Relaxed structures: Ga2S3

Shear strain was applied to Ga2S3 between [001] and [010]. The strain is the decrease of the right angle between them, in hundredths of a radian. Only the atoms relaxed in the strained cells.

Ga2S3 (Cc), relaxed in HSE06 (VASP):
{"group": "Cc", "cell": {"a": 11.317, "b": 6.484, "c": 7.063, "beta": 121.17}, "sites": [["Ga", "4a", 0.1586, 0.4022, 0.4891], ["Ga", "4a", 0.4995, 0.4346, 0.4996], ["S", "4a", 0.0314, 0.4111, 0.1064], ["S", "4a", 0.2, 0.0909, 0.6336], ["S", "4a", 0.3626, 0.4157, 0.1165]]}

Ga2S3 (Cc), +1.12% shear strain between [001] and [010], relaxed in HSE06 (VASP):
10
Lattice="-2.9174 -3.2515 -4.8416 -2.8814 3.2191 -4.8415 7.0534 0.0397 0.03" pbc="T T T"
S -4.179 -0.577 -8.345
S -0.657 0.551 -8.337
Ga -0.369 -0.629 -6.363
Ga 3.162 0.654 -6.348
S -2.329 -0.586 -5.133
S 1.204 0.574 -5.123
Ga 4.139 -2.785 -4.809
Ga 0.644 2.814 -4.821
S -0.227 -0.587 -1.938
S 3.306 0.598 -1.926

Ga2S3 (Cc), +1.12% shear strain between [001] and [010], relaxed in PBEsol (GPAW):
10
Lattice="-2.8895 -3.2235 -4.7783 -2.8536 3.1914 -4.7783 7.035 0.0394 0" pbc="T T T"
S -4.152 -0.664 -8.231
S -0.64 0.639 -8.239
Ga -0.333 -0.615 -6.299
Ga 3.189 0.64 -6.298
S -2.265 -0.54 -4.996
S 1.258 0.528 -5.002
Ga 4.145 -2.75 -4.779
Ga 0.66 2.779 -4.777
S -0.24 -0.547 -1.988
S 3.281 0.558 -1.992

Ga2S3 (Cc), +1.12% shear strain between [001] and [010], relaxed in r2SCAN (VASP):
10
Lattice="-2.908 -3.2399 -4.8168 -2.872 3.2076 -4.8168 7.0572 0.0396 0.0138" pbc="T T T"
S -4.163 -0.593 -8.305
S -0.638 0.567 -8.305
Ga -0.353 -0.624 -6.337
Ga 3.179 0.649 -6.331
S -2.308 -0.574 -5.094
S 1.227 0.562 -5.091
Ga 4.152 -2.772 -4.801
Ga 0.656 2.801 -4.804
S -0.235 -0.577 -1.944
S 3.299 0.588 -1.94

Ga2S3 (Cc), +2.25% shear strain between [001] and [010], relaxed in HSE06 (VASP):
10
Lattice="-2.9356 -3.2679 -4.8417 -2.8632 3.2027 -4.8414 7.0534 0.0798 0.03" pbc="T T T"
S -4.178 -0.599 -8.342
S -0.66 0.548 -8.341
Ga -0.372 -0.627 -6.363
Ga 3.164 0.677 -6.347
S -2.332 -0.602 -5.13
S 1.207 0.578 -5.125
Ga 4.122 -2.761 -4.81
Ga 0.66 2.819 -4.82
S -0.229 -0.592 -1.936
S 3.31 0.614 -1.928

Ga2S3 (Cc), +2.25% shear strain between [001] and [010], relaxed in PBEsol (GPAW):
10
Lattice="-2.9077 -3.2397 -4.7783 -2.8355 3.1751 -4.7783 7.035 0.0791 0" pbc="T T T"
S -4.15 -0.686 -8.227
S -0.643 0.636 -8.243
Ga -0.335 -0.613 -6.299
Ga 3.192 0.663 -6.298
S -2.268 -0.556 -4.993
S 1.261 0.532 -5.005
Ga 4.129 -2.725 -4.78
Ga 0.675 2.784 -4.776
S -0.241 -0.552 -1.986
S 3.283 0.572 -1.993

Ga2S3 (Cc), +2.25% shear strain between [001] and [010], relaxed in r2SCAN (VASP):
10
Lattice="-2.9262 -3.2563 -4.8169 -2.8538 3.1913 -4.8167 7.0572 0.0795 0.0138" pbc="T T T"
S -4.162 -0.613 -8.3
S -0.642 0.562 -8.309
Ga -0.355 -0.626 -6.339
Ga 3.182 0.675 -6.331
S -2.31 -0.589 -5.092
S 1.23 0.565 -5.096
Ga 4.133 -2.744 -4.801
Ga 0.669 2.804 -4.802
S -0.234 -0.579 -1.942
S 3.305 0.6 -1.942

Ga2S3 (Cc), +3.38% shear strain between [001] and [010], relaxed in HSE06 (VASP):
10
Lattice="-2.9538 -3.2842 -4.8418 -2.8451 3.1863 -4.8413 7.0534 0.1199 0.03" pbc="T T T"
S -4.175 -0.621 -8.338
S -0.661 0.544 -8.344
Ga -0.374 -0.625 -6.363
Ga 3.166 0.7 -6.347
S -2.336 -0.617 -5.128
S 1.21 0.582 -5.128
Ga 4.106 -2.736 -4.811
Ga 0.676 2.823 -4.818
S -0.233 -0.596 -1.934
S 3.313 0.629 -1.93

Ga2S3 (Cc), +3.38% shear strain between [001] and [010], relaxed in PBEsol (GPAW):
10
Lattice="-2.9258 -3.256 -4.7783 -2.8174 3.1589 -4.7783 7.035 0.1189 0" pbc="T T T"
S -4.148 -0.708 -8.223
S -0.645 0.632 -8.247
Ga -0.337 -0.61 -6.299
Ga 3.194 0.686 -6.298
S -2.27 -0.572 -4.991
S 1.264 0.535 -5.008
Ga 4.113 -2.699 -4.781
Ga 0.691 2.788 -4.774
S -0.244 -0.556 -1.984
S 3.284 0.587 -1.995

Ga2S3 (Cc), +3.38% shear strain between [001] and [010], relaxed in r2SCAN (VASP):
10
Lattice="-2.9444 -3.2726 -4.8169 -2.8356 3.175 -4.8167 7.0572 0.1195 0.0138" pbc="T T T"
S -4.16 -0.636 -8.297
S -0.644 0.559 -8.312
Ga -0.358 -0.624 -6.339
Ga 3.184 0.698 -6.331
S -2.314 -0.604 -5.09
S 1.233 0.569 -5.099
Ga 4.117 -2.72 -4.802
Ga 0.685 2.808 -4.8
S -0.237 -0.583 -1.94
S 3.307 0.615 -1.943
